Crystal record: Ta3VMo2 (P4/mmm)

This crystal was built from Ta3WMo2 (P4/mmm) by replacing W by V.

Structure relaxed by r2SCAN in our DFT code. Relaxed separately: the hybrid HSE06 (our DFT code).

Computing times, on virtual CPUs of a shared AMD EPYC server
Method | k-points | One run
r2SCAN (our DFT code) | 12×12×4 | 52 s on 1 CPU
SCAN (VASP) | 12×12×4 | not given
HSE06 (our DFT code) | 10×10×3 | 36 s on 4 CPUs
HISS+SOC (our DFT code) | 10×10×3 | 2 min on 12 CPUs
One run is the wall time to compute the 6-atom cell from scratch, at fixed geometry with those k-points, plus any analysis of its bands, orbitals and charges, which differs between methods.

The plasma energy is the unscreened one, from the bands' slopes on the Fermi surface, which was sampled on a fine grid of its own, and not on the k-mesh. It is not the plasmon's energy, which is shifted by transitions between bands. Among metals that have been measured, Drude fits to optical data mostly come within 10% of such values for simple and noble metals. They are up to about 40% lower for transition metals and their compounds, and lower still for strongly correlated ones. The mean over directions is a root mean square. Spin-orbit coupling can matter with Ta: in tests on metals with 5d elements, it lowered the plasma energy by 5% typically and 17% at most. The resistivity is only the part that phonons cause in a perfect, ordered crystal, by the Boltzmann equation with harmonic phonons and no thermal expansion. In tests, half of 74 compounds measured 1.1 to 2 times r2SCAN's value, or 1.2 to 2.1 times PBEsol's, in part from their defects. A quarter measured more, carbides often several times as much, and a few about a third less than was computed. Spin-orbit coupling is left out, and can matter with Ta: in tests with Ta, W, Re, Ir and Pt, leaving it out put the resistivity 4 to 36% low. The mean over directions is the inverse of the mean conductivity, and is near a polycrystal's value. HSE06 tends to make a metal's bands too wide and its moments too large, so a GGA is often nearer to measurement.

The crystal is tetragonal (P4/mmm). Its primitive cell in fractional coordinates:
a, b, c = 3.201, 3.201, 9.574 Å; α, β, γ = 90°, 90°, 90°
Mo 0.5 0.5 0.1699
Mo 0.5 0.5 0.8301
Ta 0 0 0
Ta 0 0 0.3347
Ta 0 0 0.6653
V 0.5 0.5 0.5

At 0 K, r2SCAN finds no imaginary vibration in a supercell of 192 atoms.

Property | r2SCAN | HSE06
Formation energy (eV/atom) | −0.121 | −0.126
Volume per atom (Å³) | 16.35 | 16.25
Resistivity from phonons at 300 K (mean over directions), in μΩ cm | 14.3 | n/a
Drude plasma energy (mean over directions), in eV | 6.76 | n/a

It has no band gap in r2SCAN, and the states at the Fermi level are mainly Ta d, V d and Mo d. It has none in HSE06 or HISS+SOC either.